Relaxed structures: Nb2Cr3Si

In Nb2Cr3Si, one Si atom in 6 was replaced by Al, Ge or As. All runs used one cell of 36 atoms, in which the atoms and the lattice relaxed.

Nb2Cr3Si (P63/mmc), relaxed in PBEsol:
{"group": "P6_3/mmc", "cell": {"a": 4.803, "c": 8.072}, "sites": [["Cr", "6h", 0.172, 0.344, 0.75], ["Nb", "4f", "1/3", "2/3", 0.0646], ["Si", "2a", 0, 0, 0]]}

Nb2Cr3Si (P63/mmc), relaxed in r2SCAN+rVV10:
{"group": "P6_3/mmc", "cell": {"a": 4.821, "c": 8.107}, "sites": [["Cr", "6h", 0.1719, 0.3437, 0.25], ["Nb", "4f", "1/3", "2/3", 0.5645], ["Si", "2a", 0, 0, 0]]}

Nb2Cr3Si (P63/mmc), relaxed in HSE06:
{"group": "P6_3/mmc", "cell": {"a": 4.806, "c": 8.083}, "sites": [["Cr", "6h", 0.1727, 0.3454, 0.75], ["Nb", "4f", "1/3", "2/3", 0.0648], ["Si", "2a", 0, 0, 0]]}

Nb2Cr3Si (P63/mmc), relaxed in HISS:
{"group": "P6_3/mmc", "cell": {"a": 4.792, "c": 8.059}, "sites": [["Cr", "6h", 0.1731, 0.3462, 0.25], ["Nb", "4f", "1/3", "2/3", 0.5651], ["Si", "2a", 0, 0, 0]]}

Al substituting for Si in Nb2Cr3Si (P63/mmc), 1 in 6, relaxed in r2SCAN:
{"group": "P-31m", "cell": {"a": 8.37, "c": 8.159}, "sites": [["Al", "1a", 0, 0, 0], ["Cr", "6k", 0, 0.1728, 0.7471], ["Cr", "12l", 0.1619, 0.4948, 0.7498], ["Nb", "6k", 0, 0.3341, 0.4355], ["Nb", "6k", 0, 0.3353, 0.0648], ["Si", "1b", 0, 0, 0.5], ["Si", "2c", "1/3", "2/3", 0], ["Si", "2d", "1/3", "2/3", 0.5]]}

Al substituting for Si in Nb2Cr3Si (P63/mmc), 1 in 6, relaxed in PBEsol:
{"group": "P-31m", "cell": {"a": 8.321, "c": 8.107}, "sites": [["Al", "1a", 0, 0, 0], ["Cr", "6k", 0, 0.1728, 0.7471], ["Cr", "12l", 0.1619, 0.4947, 0.7498], ["Nb", "6k", 0, 0.3341, 0.4355], ["Nb", "6k", 0, 0.3354, 0.0649], ["Si", "1b", 0, 0, 0.5], ["Si", "2c", "1/3", "2/3", 0], ["Si", "2d", "1/3", "2/3", 0.5]]}

Al substituting for Si in Nb2Cr3Si (P63/mmc), 1 in 6, relaxed in r2SCAN+rVV10:
{"group": "P-31m", "cell": {"a": 8.352, "c": 8.141}, "sites": [["Al", "1a", 0, 0, 0], ["Cr", "6k", 0, 0.1727, 0.7472], ["Cr", "12l", 0.1619, 0.4949, 0.7499], ["Nb", "6k", 0, 0.334, 0.4356], ["Nb", "6k", 0, 0.3353, 0.0647], ["Si", "1b", 0, 0, 0.5], ["Si", "2c", "1/3", "2/3", 0], ["Si", "2d", "1/3", "2/3", 0.5]]}

Al substituting for Si in Nb2Cr3Si (P63/mmc), 1 in 6, relaxed in HSE06:
{"group": "P-31m", "cell": {"a": 8.328, "c": 8.116}, "sites": [["Al", "1a", 0, 0, 0], ["Cr", "6k", 0, 0.1733, 0.7472], ["Cr", "12l", 0.161, 0.4941, 0.7499], ["Nb", "6k", 0, 0.3342, 0.4356], ["Nb", "6k", 0, 0.3353, 0.0647], ["Si", "1b", 0, 0, 0.5], ["Si", "2c", "1/3", "2/3", 0], ["Si", "2d", "1/3", "2/3", 0.5]]}

Al substituting for Si in Nb2Cr3Si (P63/mmc), 1 in 6, relaxed in HISS:
{"group": "P-31m", "cell": {"a": 8.308, "c": 8.089}, "sites": [["Al", "1a", 0, 0, 0], ["Cr", "6k", 0, 0.1739, 0.7472], ["Cr", "12l", 0.1605, 0.4936, 0.7499], ["Nb", "6k", 0, 0.3344, 0.4353], ["Nb", "6k", 0, 0.3353, 0.0651], ["Si", "1b", 0, 0, 0.5], ["Si", "2c", "1/3", "2/3", 0], ["Si", "2d", "1/3", "2/3", 0.5]]}

Ge substituting for Si in Nb2Cr3Si (P63/mmc), 1 in 6, relaxed in r2SCAN:
{"group": "P-31m", "cell": {"a": 8.375, "c": 8.141}, "sites": [["Cr", "6k", 0, 0.1735, 0.748], ["Cr", "12l", 0.1616, 0.4946, 0.7498], ["Ge", "1a", 0, 0, 0], ["Nb", "6k", 0, 0.3335, 0.4352], ["Nb", "6k", 0, 0.3353, 0.065], ["Si", "1b", 0, 0, 0.5], ["Si", "2c", "1/3", "2/3", 0], ["Si", "2d", "1/3", "2/3", 0.5]]}

Ge substituting for Si in Nb2Cr3Si (P63/mmc), 1 in 6, relaxed in PBEsol:
{"group": "P-31m", "cell": {"a": 8.328, "c": 8.086}, "sites": [["Cr", "6k", 0, 0.1736, 0.748], ["Cr", "12l", 0.1616, 0.4946, 0.7498], ["Ge", "1a", 0, 0, 0], ["Nb", "6k", 0, 0.3335, 0.4353], ["Nb", "6k", 0, 0.3352, 0.065], ["Si", "1b", 0, 0, 0.5], ["Si", "2c", "1/3", "2/3", 0], ["Si", "2d", "1/3", "2/3", 0.5]]}

Ge substituting for Si in Nb2Cr3Si (P63/mmc), 1 in 6, relaxed in r2SCAN+rVV10:
{"group": "P-31m", "cell": {"a": 8.357, "c": 8.123}, "sites": [["Cr", "6k", 0, 0.1734, 0.7481], ["Cr", "12l", 0.1617, 0.4948, 0.7499], ["Ge", "1a", 0, 0, 0], ["Nb", "6k", 0, 0.3335, 0.4354], ["Nb", "6k", 0, 0.3353, 0.0648], ["Si", "1b", 0, 0, 0.5], ["Si", "2c", "1/3", "2/3", 0], ["Si", "2d", "1/3", "2/3", 0.5]]}

Ge substituting for Si in Nb2Cr3Si (P63/mmc), 1 in 6, relaxed in HSE06:
{"group": "P-31m", "cell": {"a": 8.333, "c": 8.098}, "sites": [["Cr", "6k", 0, 0.1744, 0.7481], ["Cr", "12l", 0.1608, 0.4938, 0.7498], ["Ge", "1a", 0, 0, 0], ["Nb", "6k", 0, 0.3335, 0.435], ["Nb", "6k", 0, 0.3352, 0.0651], ["Si", "1b", 0, 0, 0.5], ["Si", "2c", "1/3", "2/3", 0], ["Si", "2d", "1/3", "2/3", 0.5]]}

Ge substituting for Si in Nb2Cr3Si (P63/mmc), 1 in 6, relaxed in HISS:
{"group": "P-31m", "cell": {"a": 8.307, "c": 8.075}, "sites": [["Cr", "6k", 0, 0.1746, 0.7481], ["Cr", "12l", 0.1605, 0.4935, 0.7499], ["Ge", "1a", 0, 0, 0], ["Nb", "6k", 0, 0.3336, 0.4346], ["Nb", "6k", 0, 0.3352, 0.0655], ["Si", "1b", 0, 0, 0.5], ["Si", "2c", "1/3", "2/3", 0], ["Si", "2d", "1/3", "2/3", 0.5]]}

As substituting for Si in Nb2Cr3Si (P63/mmc), 1 in 6, relaxed in r2SCAN:
{"group": "P-31m", "cell": {"a": 8.378, "c": 8.129}, "sites": [["As", "1a", 0, 0, 0], ["Cr", "6k", 0, 0.1741, 0.2514], ["Cr", "12l", 0.1613, 0.4945, 0.2502], ["Nb", "6k", 0, 0.3331, 0.5649], ["Nb", "6k", 0, 0.3357, 0.9345], ["Si", "1b", 0, 0, 0.5], ["Si", "2c", "1/3", "2/3", 0], ["Si", "2d", "1/3", "2/3", 0.5]]}

As substituting for Si in Nb2Cr3Si (P63/mmc), 1 in 6, relaxed in PBEsol:
{"group": "P-31m", "cell": {"a": 8.332, "c": 8.074}, "sites": [["As", "1a", 0, 0, 0], ["Cr", "6k", 0, 0.1739, 0.7487], ["Cr", "12l", 0.1614, 0.4947, 0.7498], ["Nb", "6k", 0, 0.3331, 0.4353], ["Nb", "6k", 0, 0.3353, 0.0653], ["Si", "1b", 0, 0, 0.5], ["Si", "2c", "1/3", "2/3", 0], ["Si", "2d", "1/3", "2/3", 0.5]]}

As substituting for Si in Nb2Cr3Si (P63/mmc), 1 in 6, relaxed in r2SCAN+rVV10:
{"group": "P-31m", "cell": {"a": 8.36, "c": 8.113}, "sites": [["As", "1a", 0, 0, 0], ["Cr", "6k", 0, 0.1739, 0.7486], ["Cr", "12l", 0.1615, 0.4947, 0.7498], ["Nb", "6k", 0, 0.3331, 0.4352], ["Nb", "6k", 0, 0.3355, 0.0653], ["Si", "1b", 0, 0, 0.5], ["Si", "2c", "1/3", "2/3", 0], ["Si", "2d", "1/3", "2/3", 0.5]]}

As substituting for Si in Nb2Cr3Si (P63/mmc), 1 in 6, relaxed in HSE06:
{"group": "P-31m", "cell": {"a": 8.33, "c": 8.093}, "sites": [["As", "1a", 0, 0, 0], ["Cr", "6k", 0, 0.1749, 0.7488], ["Cr", "12l", 0.1606, 0.4938, 0.7498], ["Nb", "6k", 0, 0.3331, 0.4347], ["Nb", "6k", 0, 0.3353, 0.0657], ["Si", "1b", 0, 0, 0.5], ["Si", "2c", "1/3", "2/3", 0], ["Si", "2d", "1/3", "2/3", 0.5]]}

As substituting for Si in Nb2Cr3Si (P63/mmc), 1 in 6, relaxed in HISS:
{"group": "P-31m", "cell": {"a": 8.297, "c": 8.08}, "sites": [["As", "1a", 0, 0, 0], ["Cr", "6k", 0, 0.1748, 0.7488], ["Cr", "12l", 0.1605, 0.4937, 0.7498], ["Nb", "6k", 0, 0.333, 0.434], ["Nb", "6k", 0, 0.3353, 0.0661], ["Si", "1b", 0, 0, 0.5], ["Si", "2c", "1/3", "2/3", 0], ["Si", "2d", "1/3", "2/3", 0.5]]}
